Relaxed structures: Bi6Se4S2Te3

In Bi6Se4S2Te3, a fraction x of the Bi atoms was replaced by Sb. Every composition used one cell of 15 atoms with 6 of these sites, and the atoms and the lattice relaxed.

Bi4Sb2Se4S2Te3 (P-1), relaxed in rev-vdW-DF2 (VASP):
{"group": "P-1", "cell": {"a": 7.249, "b": 7.266, "c": 10.019, "alpha": 83.18, "beta": 76.36, "gamma": 60.15}, "sites": [["Bi", "2i", 0.098, 0.4959, 0.2172], ["Bi", "2i", 0.4317, 0.8359, 0.2172], ["S", "2i", 0.3981, 0.1649, 0.3583], ["Sb", "2i", 0.247, 0.833, 0.7795], ["Se", "2i", 0.0287, 0.8434, 0.374], ["Se", "2i", 0.2906, 0.5101, 0.6246], ["Te", "1e", 0.5, 0.5, 0], ["Te", "2i", 0.1629, 0.1668, 0.9976]]}

Bi4Sb2Se4S2Te3 (P-1), relaxed in r2SCAN+D3(BJ) (VASP):
{"group": "P-1", "cell": {"a": 7.205, "b": 7.217, "c": 10.134, "alpha": 83.28, "beta": 76.62, "gamma": 60.17}, "sites": [["Bi", "2i", 0.0986, 0.4972, 0.2125], ["Bi", "2i", 0.4344, 0.8347, 0.2129], ["S", "2i", 0.4038, 0.1641, 0.3505], ["Sb", "2i", 0.2465, 0.8338, 0.7814], ["Se", "2i", 0.0291, 0.8445, 0.3661], ["Se", "2i", 0.2881, 0.5115, 0.6329], ["Te", "1e", 0.5, 0.5, 0], ["Te", "2i", 0.1645, 0.1672, 0.9968]]}

Bi3Sb3Se4S2Te3 (P1), relaxed in rev-vdW-DF2 (VASP):
15
Lattice="-0.0151 -7.2294 -0.0028 6.2527 -3.6014 0.012 -2.068 1.2063 9.7035" pbc="T T T"
Te 4.159 -7.213 0.03
Te 2.106 -3.639 0.016
Te 6.219 -10.804 0.056
Bi -0.005 -4.792 2.16
Sb 4.215 -4.832 2.191
Bi 2.052 -1.215 2.15
S -0.089 -2.338 3.543
Se 2.153 -5.992 3.701
Se 4.185 -2.5 3.708
Se 4.183 -7.296 6.132
Se 1.997 -3.558 6.144
S 0.098 -7.182 6.293
Sb 2.046 -8.39 7.637
Sb 0.004 -4.847 7.641
Bi 4.217 -4.804 7.651

Bi3Sb3Se4S2Te3 (P1), relaxed in r2SCAN+D3(BJ) (VASP):
15
Lattice="-0.0137 -7.1784 -0.0053 6.2127 -3.5771 0.0094 -2.0571 1.2015 9.8264" pbc="T T T"
Te 4.136 -7.164 0.022
Te 2.085 -3.607 0.008
Te 6.187 -10.736 0.058
Bi -0.004 -4.767 2.136
Bi 2.036 -1.202 2.132
Sb 4.194 -4.796 2.198
S -0.1 -2.313 3.511
Se 2.149 -5.948 3.664
Se 4.166 -2.499 3.675
Se 4.154 -7.252 6.287
Se 1.962 -3.524 6.299
S 0.116 -7.123 6.449
Sb 2.026 -8.323 7.762
Sb 0.005 -4.802 7.767
Bi 4.184 -4.774 7.791

BiSb5Se4S2Te3 (P1), relaxed in rev-vdW-DF2 (VASP):
15
Lattice="-0.0072 -7.1547 -0.0109 6.2009 -3.5709 0.0031 -2.0581 1.2064 9.6803" pbc="T T T"
Te 4.125 -7.16 0.054
Te -0.01 -7.115 0.085
Te 2.093 -3.601 0.064
Sb 4.177 -4.78 2.146
Sb 0.001 -4.743 2.144
Sb 2.013 -1.211 2.15
S 0.004 -2.353 3.495
Se 2.057 -5.969 3.649
Se 4.151 -2.406 3.659
Se 4.148 -7.198 6.088
Se 1.992 -3.524 6.09
S 0.097 -7.1 6.262
Sb 2.03 -8.3 7.612
Sb 0.016 -4.782 7.623
Bi 4.154 -4.747 7.654

BiSb5Se4S2Te3 (P1), relaxed in r2SCAN+D3(BJ) (VASP):
15
Lattice="-0.01 -7.0995 -0.0131 6.1583 -3.5408 0.0032 -2.0424 1.199 9.8131" pbc="T T T"
Te 4.099 -7.098 0.03
Te -0.007 -7.066 0.114
Te 2.074 -3.565 0.06
Sb 0.006 -4.74 2.123
Sb 4.163 -4.726 2.14
Sb 1.972 -1.199 2.149
S 0.013 -2.302 3.465
Se 2.021 -5.926 3.608
Se 4.145 -2.407 3.629
Se 4.111 -7.139 6.248
Se 1.95 -3.496 6.255
S 0.13 -7.033 6.429
Sb 1.999 -8.216 7.745
Sb 0.032 -4.734 7.756
Bi 4.109 -4.734 7.812

Sb6Se4S2Te3 (P-1), relaxed in rev-vdW-DF2 (VASP):
{"group": "P-1", "cell": {"a": 7.128, "b": 7.128, "c": 9.941, "alpha": 76.21, "beta": 83.19, "gamma": 60.01}, "sites": [["S", "2i", 0.3366, 0.1151, 0.144], ["Sb", "2i", 0.0021, 0.4021, 0.284], ["Sb", "2i", 0.334, 0.7454, 0.2829], ["Sb", "2i", 0.337, 0.9302, 0.7154], ["Se", "2i", 0.005, 0.2068, 0.8742], ["Se", "2i", 0.3326, 0.5407, 0.8743], ["Te", "1b", 0, 0, 0.5], ["Te", "2i", 0.3309, 0.3374, 0.502]]}

Sb6Se4S2Te3 (P-1), relaxed in r2SCAN+D3(BJ) (VASP):
{"group": "P-1", "cell": {"a": 7.071, "b": 7.08, "c": 10.063, "alpha": 76.61, "beta": 83.32, "gamma": 60.15}, "sites": [["S", "2i", 0.3425, 0.1023, 0.1518], ["Sb", "2i", 0.0081, 0.5937, 0.7108], ["Sb", "2i", 0.3341, 0.9383, 0.713], ["Sb", "2i", 0.3368, 0.7484, 0.2854], ["Se", "2i", 0.0124, 0.2058, 0.8663], ["Se", "2i", 0.3299, 0.5397, 0.867], ["Te", "1b", 0, 0, 0.5], ["Te", "2i", 0.3308, 0.3349, 0.5073]]}
